Relaxed structures: SnGeSe2

The amount of Al in SnGeSe2 was varied, by putting it in place of one Sn atom in cells of 32 and 16 atoms. In each cell the atoms and the lattice relaxed.

SnGeSe2 (Pmn21), relaxed in r2SCAN+rVV10 (VASP):
{"group": "Pmn2_1", "cell": {"a": 3.963, "b": 11.228, "c": 4.574}, "sites": [["Ge", "2a", 0, 0.122, 0.3746], ["Se", "2a", 0, 0.3946, 0.0108], ["Se", "2a", 0, 0.9017, 0.513], ["Sn", "2a", 0, 0.6378, 0.1016]]}

SnGeSe2 (Pmn21), relaxed in LDA (SIESTA):
{"group": "Pmn2_1", "cell": {"a": 4.006, "b": 11.082, "c": 4.342}, "sites": [["Ge", "2a", 0, 0.1275, 0.3827], ["Se", "2a", 0, 0.391, 0.0304], ["Se", "2a", 0, 0.898, 0.4975], ["Sn", "2a", 0, 0.6419, 0.0894]]}

Al substituting for Sn in SnGeSe2 (Pmn21), 12.5% Al, relaxed in r2SCAN+rVV10 (VASP):
32
Lattice="0 -0.0033 8.6703 7.8845 -0.0016 4.3352 0 11.63 -0.003" pbc="T T T"
Se 0 4.244 0.069
Al 0 6.639 0.147
Ge 0 1.35 1.735
Se 1.732 7.072 1.94
Se 0 10.48 2.176
Se 3.95 10.472 2.217
Sn 1.959 4.299 2.478
Ge 1.968 10.294 3.876
Ge 5.896 10.302 3.924
Se 1.966 1.177 4.38
Se 5.887 1.18 4.386
Se 3.885 4.718 4.433
Se 0 4.759 4.475
Sn 4.07 7.461 4.561
Sn 0 7.501 4.746
Ge 0 1.369 6.062
Ge 3.93 1.378 6.07
Se 6.152 7.07 6.275
Se 0 10.499 6.58
Se 3.935 10.47 6.552
Sn 2.03 4.194 6.786
Sn 5.925 4.297 6.814
Se 1.757 7.048 6.957
Ge 5.916 10.292 8.211
Ge 1.988 10.3 8.259
Se 1.998 1.178 8.722
Se 5.919 1.176 8.715
Se 3.999 4.717 8.768
Sn 3.814 7.46 8.896
Ge 3.955 1.376 10.405
Sn 5.855 4.192 11.121
Se 6.127 7.047 11.293

Al substituting for Sn in SnGeSe2 (Pmn21), 12.5% Al, relaxed in rev-vdW-DF2 (VASP):
32
Lattice="0 -0.0148 8.5503 7.9961 -0.0074 4.2751 0 11.6524 -0.0184" pbc="T T T"
Se 0 4.249 0.124
Al 0 6.669 0.174
Ge 0 1.326 1.735
Se 1.766 7.096 1.979
Se 0 10.437 2.091
Sn 2.007 4.265 2.402
Ge 2.006 10.307 3.831
Ge 5.996 10.305 3.864
Se 1.997 1.211 4.275
Se 5.976 1.201 4.283
Se 0 4.727 4.443
Se 3.951 4.717 4.42
Sn 4.093 7.487 4.5
Sn 0 7.508 4.565
Ge 0 1.376 6.002
Ge 3.991 1.378 6.006
Se 6.23 7.088 6.254
Se 0 10.49 6.412
Se 3.989 10.453 6.4
Sn 2.044 4.207 6.645
Sn 5.989 4.257 6.677
Se 1.776 7.083 6.877
Ge 2.001 10.297 8.139
Ge 5.99 10.3 8.106
Se 2.02 1.194 8.558
Se 5.999 1.204 8.55
Se 4.045 4.71 8.695
Sn 3.903 7.479 8.775
Ge 4.005 1.371 10.281
Se 4.007 10.446 10.675
Sn 5.952 4.2 10.92
Se 6.22 7.076 11.152

Al substituting for Sn in SnGeSe2 (Pmn21), 12.5% Al, relaxed in LDA (SIESTA):
32
Lattice="0 -0.0258 8.3682 7.9299 -0.0129 4.1841 0 11.3984 -0.0333" pbc="T T T"
Se 0 4.174 0.11
Al 0 6.585 0.164
Ge 0 1.343 1.725
Se 1.767 6.945 1.954
Se 0 10.179 1.995
Sn 1.99 4.098 2.346
Ge 1.99 10.002 3.745
Ge 5.95 10.016 3.797
Se 1.98 1.182 4.166
Se 5.924 1.187 4.177
Se 0 4.612 4.342
Se 3.925 4.599 4.321
Sn 0 7.416 4.428
Sn 4.014 7.37 4.404
Ge 0 1.402 5.899
Ge 3.954 1.4 5.908
Se 6.163 6.932 6.138
Se 3.951 10.2 6.23
Se 0 10.245 6.256
Sn 2.025 4.059 6.475
Sn 5.94 4.085 6.53
Se 1.775 6.943 6.699
Ge 5.94 9.989 7.929
Ge 1.98 10.003 7.981
Se 5.95 1.169 8.35
Se 2.006 1.175 8.361
Se 4.005 4.586 8.505
Sn 3.915 7.358 8.588
Ge 3.976 1.387 10.092
Se 3.979 10.187 10.414
Sn 5.905 4.046 10.659
Se 6.155 6.93 10.883

Al substituting for Sn in SnGeSe2 (Pmn21), 25% Al, spin-polarized, relaxed in r2SCAN+rVV10 (VASP):
16
Lattice="-3.9232 -0.0094 -4.5686 3.9232 -0.0094 -4.5686 0 -11.1567 -0.0243" pbc="T T T"
Se 0 -6.641 -9.115
Al 0 -4.283 -8.395
Ge 0 -9.842 -7.423
Se -1.925 -4.366 -6.885
Se 1.925 -4.366 -6.885
Se 0 -1.145 -6.807
Sn -1.962 -7.107 -6.422
Sn 1.962 -7.107 -6.422
Ge -1.991 -1.411 -5.13
Ge 1.991 -1.411 -5.13
Se -1.973 -10.064 -4.539
Se 1.973 -10.064 -4.539
Se 0 -6.727 -4.547
Sn 0 -3.995 -4.199
Ge 0 -9.8 -2.886
Se 0 -1.114 -2.242

Al substituting for Sn in SnGeSe2 (Pmn21), 25% Al, spin-polarized, relaxed in rev-vdW-DF2 (VASP):
16
Lattice="-3.9963 -0.0067 -4.4202 3.9963 -0.0067 -4.4202 0 -11.2511 -0.0169" pbc="T T T"
Se 0 -6.687 -8.772
Al 0 -4.274 -8.133
Ge 0 -9.946 -7.137
Se 0 -1.205 -6.658
Se -1.954 -4.384 -6.594
Se 1.954 -4.384 -6.594
Sn -1.992 -7.176 -6.26
Sn 1.992 -7.176 -6.26
Ge -2.044 -1.42 -4.927
Ge 2.044 -1.42 -4.927
Se -2.008 -10.11 -4.44
Se 2.008 -10.11 -4.44
Se 0 -6.791 -4.324
Sn 0 -4.025 -4.093
Ge 0 -9.882 -2.758
Se 0 -1.153 -2.219

Al substituting for Sn in SnGeSe2 (Pmn21), 25% Al, spin-polarized, relaxed in LDA (SIESTA) (doubtful):
16
Lattice="-3.9667 -0.0045 -4.2657 3.9667 -0.0045 -4.2657 0 -11.0585 -0.011" pbc="T T T"
Se 0 -6.659 -8.407
Al 0 -4.204 -7.968
Ge 0 -9.713 -6.856
Se 0 -1.181 -6.471
Se -1.94 -4.257 -6.329
Se 1.94 -4.257 -6.329
Sn -1.982 -7.097 -6.073
Sn 1.982 -7.097 -6.073
Ge -2.028 -1.458 -4.722
Ge 2.028 -1.458 -4.722
Se -1.978 -9.921 -4.305
Se 1.978 -9.921 -4.305
Se 0 -6.669 -4.139
Sn 0 -3.89 -3.945
Ge 0 -9.646 -2.618
Se 0 -1.129 -2.143
